Monoclinic CrSn9O20 from first principles

The starting structure is that of TiSn9O20 (C2/m), with Ti replaced by Cr.

VASP relaxed the atoms and the lattice in PBE+U, with PBE PAW potentials (O, Cr_pv, Sn_d), a 520 eV cutoff, Gaussian smearing of 0.05 eV, U = 3.7 eV on Cr d and 4×4×3 k-points along the computed cell's own vectors. r2SCAN was run once at that geometry, with no U, from the same starting spins. Its potential for Cr has the 3p shell in the core. The spins are collinear and spin–orbit coupling is left out, so no moment has an orbital part. An atom's moment is the part within a sphere round it, so the atoms' moments needn't add up to the cell's. In a test, such moments on V to Ni lay typically 0.2 to 0.4 μB from measured ordered moments.

Computing times, on virtual CPUs of a shared Intel Xeon server
Method | k-points | Work | Runs | Total CPU time
PBE+U (VASP) | 4×4×3 | 1 cell of 30 atoms, relaxed | 5 | 6.4 h
r2SCAN (VASP) | 4×4×3 | 1 cell of 30 atoms, fixed geometry | 1 | 1.9 h
A total includes any relaxation, mostly from another method's geometry, and further runs for band edges, spin states, other properties or references, whose cells and meshes can differ.

The PBE+U formation energy is against the pure elements, each relaxed by the same method but with no U on Cr. It includes the fitted corrections of Wang et al. (2021) that the Materials Project uses: −0.687 eV for each O and −1.999 eV for each Cr. In a test on known compounds, such values lay typically 0.05 eV per atom from measured enthalpies, and over 0.18 in one case of ten. It doesn't show whether the crystal is stable against other compounds.

Net spin moment of the 30-atom cell: PBE+U gives 2.00 μB, r2SCAN gives 1.99 μB
Formation energy: PBE+U gives −2.076 eV/atom
Volume: PBE+U gives 12.35 Å³ per atom

In PBE+U the state given has parallel spins, and a gap at the computed k-points. Its spins started with sizes of 4 μB on Cr. The crystal was relaxed from a start with parallel spins. No other order was tried, so the true one is left open. The relaxation kept the symmetry of the atoms and their starting spins. Any distortions of under 0.02 Å were then averaged out.

The crystal is monoclinic, C2/m (No. 12), with a = 14.579 Å, b = 6.778 Å, c = 7.503 Å, β = 92.5°. These and the sites are of the conventional cell, and the computed one has 30 atoms.

Element | Site | Position | Spin moment in PBE+U (μB) | Spin moment in r2SCAN (μB)
O | 4g | 0, 0.2948, 0 | −0.06 | −0.06
O | 8j | 0.1010, 0.1941, 0.5924 | 0.00 | 0.00
O | 4i | 0.3380, 0, 0.1460 | 0.00 | 0.00
O | 4i | 0.0553, 0, 0.2423 | −0.05 | −0.05
O | 4i | 0.8682, 0, 0.0568 | −0.02 | 0.00
O | 4i | 0.2594, 0, 0.4546 | 0.00 | 0.00
O | 4i | 0.5374, 0, 0.3424 | 0.00 | 0.00
O | 8j | 0.2002, 0.3066, 0.1975 | 0.00 | 0.00
Cr | 2a | 0, 0, 0 | 2.22 | 2.14
Sn | 2c | 0, 0, 1/2 | 0.00 | 0.01
Sn | 4i | 0.1969, 0, 0.1973 | 0.01 | 0.01
Sn | 4i | 0.3986, 0, 0.4027 | 0.00 | 0.00
Sn | 4i | 0.5992, 0, 0.0973 | 0.00 | 0.01
Sn | 4i | 0.1988, 0, 0.7022 | 0.00 | 0.00